Relaxed structures: SrAu2Ag2

Films of SrAu2Ag2 with (100) faces were cut to different thicknesses. Each has the bulk's composition, and bare surfaces. Indices refer to the conventional cell of the ordered crystal (I4/mmm). The in-plane lattice was held at the bulk's, and all atoms relaxed.

SrAu2Ag2 (I4/mmm), relaxed in PBEsol (our DFT code):
{"group": "I4/mmm", "cell": {"a": 4.111, "c": 12.911}, "sites": [["Ag", "4d", 0, 0.5, 0.25], ["Au", "4e", 0, 0, 0.3959], ["Sr", "2a", 0, 0, 0]]}

SrAu2Ag2 (I4/mmm), relaxed in r2SCAN (VASP):
{"group": "I4/mmm", "cell": {"a": 4.167, "c": 13.055}, "sites": [["Ag", "4d", 0, 0.5, 0.25], ["Au", "4e", 0, 0, 0.3959], ["Sr", "2a", 0, 0, 0]]}

The (100) surface of SrAu2Ag2 (I4/mmm), 4.1 Å film, relaxed in PBEsol (our DFT code):
10
Lattice="4.1114 0 0 0 12.9113 0 0 0 15.0663" pbc="T T F"
Au 2.056 1.339 6.437
Au 2.056 11.572 6.437
Ag 0 3.16 6.64
Ag 0 9.752 6.64
Sr 2.056 6.456 6.803
Sr 0 0 8.263
Ag 2.056 3.296 8.426
Ag 2.056 9.615 8.426
Au 0 5.116 8.629
Au 0 7.795 8.629

The (100) surface of SrAu2Ag2 (I4/mmm), 4.1 Å film, relaxed in r2SCAN (VASP):
10
Lattice="4.1663 0 0 0 13.0565 0 0 0 15.0663" pbc="T T F"
Au 2.083 1.353 6.45
Au 2.083 11.703 6.45
Ag 0 3.201 6.624
Ag 0 9.855 6.624
Sr 2.083 6.528 6.773
Sr 0 0 8.293
Ag 2.083 3.327 8.442
Ag 2.083 9.729 8.442
Au 0 5.175 8.616
Au 0 7.882 8.616

The (100) surface of SrAu2Ag2 (I4/mmm), 6.2 Å film, relaxed in PBEsol (our DFT code):
15
Lattice="4.1114 0 0 0 12.9113 0 0 0 17.1326" pbc="T T F"
Au 2.056 1.329 6.494
Au 2.056 11.583 6.494
Sr 2.056 6.456 6.605
Ag 0 3.13 6.682
Ag 0 9.781 6.682
Sr 0 0 8.566
Ag 2.056 3.238 8.566
Au 0 5.127 8.566
Au 0 7.784 8.566
Ag 2.056 9.673 8.566
Ag 0 3.13 10.451
Sr 2.056 6.456 10.528
Ag 0 9.781 10.451
Au 2.056 1.329 10.638
Au 2.056 11.583 10.638

The (100) surface of SrAu2Ag2 (I4/mmm), 6.2 Å film, relaxed in r2SCAN (VASP):
15
Lattice="4.1663 0 0 0 13.0565 0 0 0 17.1326" pbc="T T F"
Au 2.083 1.346 6.485
Au 2.083 11.711 6.485
Sr 2.083 6.528 6.576
Ag 0 3.18 6.655
Ag 0 9.876 6.655
Sr 0 0 8.566
Ag 2.083 3.281 8.566
Au 0 5.186 8.566
Au 0 7.87 8.566
Ag 2.083 9.775 8.566
Ag 0 3.18 10.478
Ag 0 9.876 10.478
Au 2.083 1.346 10.648
Sr 2.083 6.528 10.556
Au 2.083 11.711 10.648

The (100) surface of SrAu2Ag2 (I4/mmm), 8.3 Å film, relaxed in PBEsol (our DFT code):
20
Lattice="4.1114 0 0 0 12.9113 0 0 0 19.1989" pbc="T T F"
Au 2.056 1.347 6.372
Au 2.056 11.564 6.372
Ag 0 3.128 6.726
Ag 0 9.783 6.726
Sr 2.056 6.456 6.774
Sr 0 0 8.354
Ag 2.056 3.245 8.562
Au 0 5.125 8.642
Au 0 7.786 8.642
Ag 2.056 9.666 8.562
Au 2.056 1.331 10.557
Ag 0 3.211 10.637
Ag 0 9.701 10.637
Au 2.056 11.581 10.557
Sr 2.056 6.456 10.844
Sr 0 0 12.425
Ag 2.056 3.328 12.473
Ag 2.056 9.583 12.473
Au 0 5.108 12.827
Au 0 7.803 12.827

The (100) surface of SrAu2Ag2 (I4/mmm), 8.3 Å film, relaxed in r2SCAN (VASP):
20
Lattice="4.1663 0 0 0 13.0565 0 0 0 19.1989" pbc="T T F"
Au 2.083 1.37 6.334
Au 2.083 11.687 6.334
Ag 0 3.195 6.674
Sr 2.083 6.528 6.739
Ag 0 9.862 6.674
Sr 0 0 8.319
Ag 2.083 3.283 8.541
Ag 2.083 9.773 8.541
Au 0 5.185 8.64
Au 0 7.872 8.64
Au 2.083 1.343 10.559
Au 2.083 11.713 10.559
Ag 0 3.245 10.658
Ag 0 9.811 10.658
Sr 2.083 6.528 10.88
Sr 0 0 12.459
Ag 2.083 3.333 12.525
Ag 2.083 9.723 12.525
Au 0 5.158 12.864
Au 0 7.898 12.864
